Computed properties of NaMoGa2F6 (Fm-3m)

NaMoGa2F6 was built from NaMoTl2F6 (Fm-3m) by replacing Tl by Ga.

HSE06: hybrid DFT (our DFT code), gave the structure
G0W0@HSE06: many-body GW (VASP), at the HSE06 geometry

Computing times, on virtual CPUs of a shared Intel Xeon server
Method | k-points | One run
HSE06 (our DFT code) | 5×5×5 | 2.1 min on 4 CPUs
r2SCAN (our DFT code) | 5×5×5 | 53 s on 1 CPU
r2SCAN+rVV10 (our DFT code) | 5×5×5 | 37 s on 1 CPU
MVS (VASP) | 5×5×5 | not given
HISS (our DFT code) | 3×3×3 | 2 min on 1 CPU
G0W0@HSE06 (VASP) | 2×2×2 | not given
evGW0@r2SCAN (VASP) | 2×2×2 | not given
PBEsol+DMFT (w2dynamics) | 10×10×10 | not given
One run is the wall time to compute the 10-atom cell from scratch, at fixed geometry with those k-points, plus any analysis of its bands, orbitals and charges, which differs between methods. Semilocal runs correct the energies, forces and stresses of HISS (our DFT code) for a coarse k-mesh, and a single run's time leaves them out. DMFT's k-points and times are for primitive cells, which can have fewer atoms, and one run covers its bands and all the iterations of its loop.

A machine-learned potential finds that this structure, once disturbed, distorts and gains at least 45 meV per atom. The G0W0@HSE06 gap is rough, as its basis and k-mesh aren't fully converged. Bulk NaMoGa2F6 was computed with parallel spins. At its relaxed geometry under PBEsol, the lower of two antiparallel starts ends within 15 meV per magnetic atom, so the true order is left open.

Property | HSE06 | G0W0@HSE06
Band gap (eV) | 2.33 | 3.60
Formation energy (eV/atom) | −2.177 | n/a
Spin moment per atom (μB) | 0.30 | n/a
Volume per atom (Å³) | 15.62 | n/a

The self-consistent evGW0@r2SCAN in the program VASP gives a band gap of 3.32 eV. PBEsol+SOC in the program VASP disagrees on the band gap, giving 0.28 eV. PBEsol in our DFT code disagrees on the band gap, giving 0.35 eV. Dynamical mean-field theory (PBEsol+DMFT in w2dynamics; U = 3.7 eV and J = 0.53 eV on Mo d; a static U of 12 eV on F p) describes the paramagnet at 600 K. Such results depend on U and J. The paramagnet is an insulator, but the Monte Carlo doesn't settle the size of its gap. It has unscreened d moments of up to 2.8 μB.

At 0 K, HSE06 finds it unstable, with imaginary vibration at the zone centre (down to 92i cm⁻¹).

The crystal is cubic (Fm-3m). Its primitive cell in JSON:
{"lattice_angstrom": [[3.0224, -1.745, 4.9356], [0.0, 3.49, 4.9356], [-3.0224, -1.745, 4.9356]], "species": ["F", "F", "F", "F", "F", "F", "Na", "Mo", "Ga", "Ga"], "fractional": [[0.7389, 0.2611, 0.2611], [0.2611, 0.7389, 0.7389], [0.2611, 0.7389, 0.2611], [0.7389, 0.2611, 0.7389], [0.2611, 0.2611, 0.7389], [0.7389, 0.7389, 0.2611], [0.0, 0.0, 0.0], [0.5, 0.5, 0.5], [0.25, 0.25, 0.25], [0.75, 0.75, 0.75]]}